Relaxed structures: YRu2GeSi

The outermost plane of Ru on both faces of a (100) film of YRu2GeSi was replaced by Fe, Co or Ni. The film has 20 atoms in its cell. They relaxed, at the in-plane lattice that an earlier step gave it.

A (100) film of YRu2GeSi, about 8 Å thick, relaxed in PBEsol:
20
Lattice="9.6557 0 0 0 4.1662 0 0 0 19.2494" pbc="T T F"
Ge 1.301 2.083 6.396
Si 8.313 2.083 6.499
Ru 2.561 0 6.56
Ru 7.222 0 6.559
Y 4.819 2.083 6.656
Y 9.65 0 8.457
Si 3.541 0 8.638
Ge 6.003 0 8.648
Ru 2.472 2.083 8.571
Ru 7.252 2.083 8.592
Ge 1.175 2.083 10.601
Si 8.369 2.083 10.611
Ru 2.425 0 10.657
Ru 7.3 0 10.679
Y 4.823 2.083 10.792
Y 9.647 0 12.594
Ru 2.394 2.083 12.69
Ru 7.389 2.083 12.69
Si 3.485 0 12.751
Ge 6.129 0 12.853

A (100) film of YRu2GeSi, about 8 Å thick, relaxed in r2SCAN:
20
Lattice="9.6557 0 0 0 4.1662 0 0 0 19.2494" pbc="T T F"
Ge 1.308 2.083 6.364
Ru 2.56 0 6.532
Ru 7.222 0 6.527
Si 8.304 2.083 6.473
Y 4.822 2.083 6.603
Y 9.648 0 8.447
Si 3.532 0 8.625
Ge 6.013 0 8.634
Ru 2.463 2.083 8.558
Ru 7.263 2.083 8.583
Ge 1.186 2.083 10.615
Si 8.36 2.083 10.625
Ru 2.435 0 10.667
Ru 7.291 0 10.691
Y 4.82 2.083 10.802
Y 9.65 0 12.647
Ru 2.394 2.083 12.722
Ru 7.388 2.083 12.717
Si 3.476 0 12.777
Ge 6.136 0 12.886

A (100) film of YRu2GeSi, about 8 Å thick, with Fe for the outermost Ru, spin-polarized, relaxed in PBEsol:
20
Lattice="9.6557 0 0 0 4.1662 0 0 0 19.4564" pbc="T T F"
Ge 1.368 2.083 6.498
Si 8.454 2.083 6.566
Fe 2.41 0 6.897
Fe 7.42 0 6.907
Y 4.68 2.083 6.917
Y 0.036 0 8.625
Ru 7.218 2.083 8.556
Ge 5.925 0 8.734
Ru 2.452 2.083 8.722
Si 3.516 0 8.849
Si 8.344 2.083 10.607
Ru 7.28 0 10.734
Ge 1.097 2.083 10.722
Y 4.864 2.083 10.831
Ru 2.39 0 10.901
Y 9.508 0 12.539
Fe 2.593 2.083 12.549
Fe 7.238 2.083 12.559
Si 3.626 0 12.891
Ge 6.196 0 12.958

A (100) film of YRu2GeSi, about 8 Å thick, with Fe for the outermost Ru, spin-polarized, relaxed in r2SCAN (doubtful):
20
Lattice="9.6557 0 0 0 4.1662 0 0 0 19.4564" pbc="T T F"
Ge 1.38 2.083 6.412
Si 8.528 2.083 6.514
Fe 7.465 0 6.782
Fe 2.376 0 6.869
Y 4.646 2.083 6.899
Ru 7.223 2.083 8.491
Y 0.033 0 8.679
Ge 5.923 0 8.701
Ru 2.412 2.083 8.72
Si 3.493 0 8.869
Si 8.321 2.083 10.588
Ru 7.24 0 10.736
Ge 1.095 2.083 10.756
Y 4.861 2.083 10.777
Ru 2.395 0 10.966
Y 9.474 0 12.557
Fe 7.204 2.083 12.588
Fe 2.637 2.083 12.674
Si 3.7 0 12.943
Ge 6.207 0 13.044

A (100) film of YRu2GeSi, about 8 Å thick, with Co for the outermost Ru, spin-polarized, relaxed in PBEsol:
20
Lattice="9.6557 0 0 0 4.1662 0 0 0 19.4564" pbc="T T F"
Ge 1.442 2.083 6.563
Si 8.491 2.083 6.592
Co 7.525 0 6.859
Y 4.459 2.083 6.892
Co 2.416 0 6.991
Ru 7.214 2.083 8.525
Y 0.042 0 8.607
Ge 5.948 0 8.566
Ru 2.445 2.083 8.84
Si 3.498 0 8.896
Ru 7.273 0 10.616
Si 8.326 2.083 10.56
Y 4.87 2.083 10.849
Ru 2.386 0 10.932
Ge 1.12 2.083 10.89
Co 7.244 2.083 12.465
Y 9.287 0 12.565
Co 2.697 2.083 12.597
Si 3.663 0 12.865
Ge 6.27 0 12.894

A (100) film of YRu2GeSi, about 8 Å thick, with Co for the outermost Ru, spin-polarized, relaxed in r2SCAN (doubtful):
20
Lattice="9.6557 0 0 0 4.1662 0 0 0 19.4564" pbc="T T F"
Ge 1.457 2.083 6.505
Si 8.623 2.083 6.584
Co 7.568 0 6.827
Co 2.417 0 6.927
Y 4.433 2.083 6.874
Ru 7.197 2.083 8.437
Ge 5.874 0 8.588
Y 0.081 0 8.699
Si 3.432 0 8.907
Ru 2.397 2.083 8.851
Si 8.26 2.083 10.549
Ru 7.225 0 10.605
Y 4.909 2.083 10.758
Ge 1.046 2.083 10.868
Ru 2.369 0 11.019
Co 7.245 2.083 12.53
Y 9.261 0 12.583
Co 2.74 2.083 12.629
Si 3.795 0 12.873
Ge 6.285 0 12.951

A (100) film of YRu2GeSi, about 8 Å thick, with Ni for the outermost Ru, relaxed in PBEsol:
20
Lattice="9.6557 0 0 0 4.1662 0 0 0 19.4564" pbc="T T F"
Ge 1.363 2.083 6.566
Si 8.445 2.083 6.617
Ni 7.516 0 6.871
Ni 2.358 0 6.96
Y 4.604 2.083 6.967
Y 0.026 0 8.626
Ge 5.968 0 8.623
Ru 7.219 2.083 8.587
Si 3.527 0 8.85
Ru 2.453 2.083 8.78
Si 8.355 2.083 10.607
Ru 7.281 0 10.676
Ge 1.14 2.083 10.833
Y 4.854 2.083 10.831
Ru 2.391 0 10.87
Y 9.432 0 12.489
Ni 7.186 2.083 12.496
Ni 2.688 2.083 12.585
Si 3.617 0 12.839
Ge 6.19 0 12.891

A (100) film of YRu2GeSi, about 8 Å thick, with Ni for the outermost Ru, relaxed in r2SCAN:
20
Lattice="9.6557 0 0 0 4.1662 0 0 0 19.4564" pbc="T T F"
Ge 1.377 2.083 6.531
Si 8.422 2.083 6.569
Ni 7.497 0 6.829
Ni 2.372 0 6.939
Y 4.598 2.083 6.916
Y 0.019 0 8.587
Ge 5.98 0 8.617
Ru 7.235 2.083 8.574
Si 3.526 0 8.844
Ru 2.454 2.083 8.768
Si 8.353 2.083 10.612
Ru 7.282 0 10.688
Ge 1.152 2.083 10.839
Ru 2.407 0 10.883
Y 4.847 2.083 10.869
Y 9.426 0 12.54
Ni 7.2 2.083 12.518
Ni 2.669 2.083 12.628
Si 3.594 0 12.888
Ge 6.205 0 12.925
